Orthorhombic ZrIrAlGa from first principles

ZrIrAlGa was modelled from ZrIrGa2 (Cmcm) by replacing 50% of the Ga by Al in an ordered pattern.

How was it computed?
The geometry is from r2SCAN (VASP, 450 eV cutoff) under symmetry constraints. Single-point runs followed with TASK (VASP). Values from PBEsol (GPAW) and the machine-learned potential SevenNet-l3i5 follow a separate relaxation.

Computing times, on virtual CPUs of a shared Intel Xeon server
Method | k-points | One run
r2SCAN (VASP) | 10×10×6 | not given
r2SCAN (GPAW) | 10×10×6 | 4.1 min on 8 CPUs
PBEsol (GPAW) | 10×10×6 | 2.8 min on 6 CPUs
TASK (VASP) | 10×10×6 | not given
SevenNet-l3i5 | n/a | under 1 s on 1 CPU
One run is the wall time to compute the 8-atom cell from scratch, at fixed geometry with those k-points, plus any analysis of its bands, orbitals and charges, which differs between methods.

TASK is a meta-GGA for band gaps, whose exchange depends strongly on the kinetic energy density, with LDA correlation. The density of states is a broadened average over interpolated bands, and can be 20% or more from the value at the Fermi level itself.

Where are the atoms?
data_ZrIrAlGa
_symmetry_space_group_name_H-M 'Cmc21'
_symmetry_Int_Tables_number 36
_cell_length_a 4.188
_cell_length_b 9.734
_cell_length_c 6.586
_cell_angle_alpha 90
_cell_angle_beta 90
_cell_angle_gamma 90
loop_
_atom_site_label
_atom_site_fract_x
_atom_site_fract_y
_atom_site_fract_z
Ga1 0 0.6277 0.4516
Al1 0 0.639 0.0532
Zr1 0 0.0796 0.7474
Ir1 0 0.2062 0.2478

What does the calculation predict?
Method | Formation energy (eV/atom) | Volume per atom (Å³) | Density of states within 0.4 eV of E_F (states/eV per atom)
r2SCAN | −0.847 | 16.78 | 0.45
PBEsol | −0.749 | 16.59 | 0.50
SevenNet-l3i5 | −0.772 | 17.06 | n/a
TASK | n/a | n/a | 0.40

It has no band gap in r2SCAN, and the states at the Fermi level are mainly Zr d and Ir d.

What is known of its stability?
At 0 K, SevenNet-l3i5 finds almost no stiffness against one strain. Its r2SCAN energy of mixing from ZrIrGa2 and ZrIrAl2 in the Cmcm structure is −3 meV/atom.